Magnetic moments of Ba3YNiO6 (R-3c)

The starting structure is that of Sr3SmRhO6 (R-3c), with Rh replaced by Ni, Sr replaced by Ba, and Sm replaced by Y.

Method
VASP relaxed the atoms and the lattice in PBE+U, with PBE PAW potentials (O, Ni_pv, Y_sv, Ba_sv_GW), a 520 eV cutoff, Gaussian smearing of 0.05 eV, U = 6.2 eV on Ni d and 3×3×3 k-points along the computed cell's own vectors. r2SCAN was run once at that geometry, with no U, from the same starting spins. The spins are collinear and spin–orbit coupling is left out, so no moment has an orbital part. An atom's moment is the part within a sphere round it, so the atoms' moments needn't add up to the cell's. In a test, such moments on V to Ni lay typically 0.2 to 0.4 μB from measured ordered moments. In a test, a search of spin orders like the one below ended with antiparallel spins for three in four known antiferromagnets, and with parallel ones for seven in eight ferromagnets.

Computing times, on virtual CPUs of a shared server
Method | k-points | Work | Runs | Total CPU time
PBE+U (VASP) | 3×3×3 | 1 cell of 22 atoms, relaxed | 8 | 4.9 h
r2SCAN (VASP) | 3×3×3 | 1 cell of 22 atoms, fixed geometry | 1 | 32 min
A total includes any relaxation, mostly from another method's geometry, and further runs for band edges, spin states, other properties or references, whose cells and meshes can differ.

In a metal, r2SCAN tends to overstate moments. The PBE+U formation energy is against the pure elements, each relaxed by the same method but with no U on Ni. It includes the fitted corrections of Wang et al. (2021) that the Materials Project uses: −0.687 eV for each O and −2.541 eV for each Ni. In a test on known compounds, such values lay typically 0.05 eV per atom from measured enthalpies, and over 0.18 in one case of ten. It doesn't show whether the crystal is stable against other compounds.

Structure
The crystal is trigonal (R-3c). Its 22-atom cell in JSON:
{"lattice_angstrom": [[5.1716, 2.9858, 3.8533], [-5.1716, 2.9858, 3.8533], [0.0, -5.9717, 3.8533]], "species": ["O", "O", "O", "O", "O", "O", "O", "O", "O", "O", "O", "O", "Ni", "Ni", "Y", "Y", "Ba", "Ba", "Ba", "Ba", "Ba", "Ba"], "fractional": [[0.2828, 0.9647, 0.0934], [0.0934, 0.2828, 0.9647], [0.9647, 0.0934, 0.2828], [0.5353, 0.2172, 0.4066], [0.4066, 0.5353, 0.2172], [0.2172, 0.4066, 0.5353], [0.7172, 0.0353, 0.9066], [0.9066, 0.7172, 0.0353], [0.0353, 0.9066, 0.7172], [0.4647, 0.7828, 0.5934], [0.7828, 0.5934, 0.4647], [0.5934, 0.4647, 0.7828], [0.0, 0.0, 0.0], [0.5, 0.5, 0.5], [0.25, 0.25, 0.25], [0.75, 0.75, 0.75], [0.1185, 0.75, 0.3815], [0.75, 0.3815, 0.1185], [0.3815, 0.1185, 0.75], [0.8815, 0.25, 0.6185], [0.6185, 0.8815, 0.25], [0.25, 0.6185, 0.8815]]}

Spin moments in μB, in the same order of atoms:
PBE+U: −0.08 −0.08 −0.08 −0.08 −0.08 −0.08 −0.08 −0.08 −0.08 −0.08 −0.08 −0.08 1.56 1.56 0.01 0.01 0.00 0.00 0.00 0.00 0.00 0.00
r2SCAN: −0.01 −0.01 −0.01 −0.01 −0.01 −0.01 −0.01 −0.01 −0.01 −0.01 −0.01 −0.01 1.08 1.08 0.00 0.00 0.00 0.00 0.00 0.00 0.00 0.00

Results
Net spin moment of the 22-atom cell: PBE+U gives 2.00 μB, r2SCAN gives 2.00 μB
Formation energy: PBE+U gives −2.786 eV/atom
Volume: PBE+U gives 16.23 Å³ per atom

In PBE+U the state given has parallel spins, and no gap or one of under 0.1 eV. Its spins started with sizes of 3 μB on Ni. The crystal was first relaxed from a start with parallel spins, and one other pattern of signs was then tried at that geometry. The first state is the one given. The other had antiparallel spins that cancel, and lay 6 meV per atom of Ni above it. So small a difference leaves the true order open. The relaxation kept the symmetry of the atoms and their starting spins. Any distortions of under 0.02 Å were then averaged out.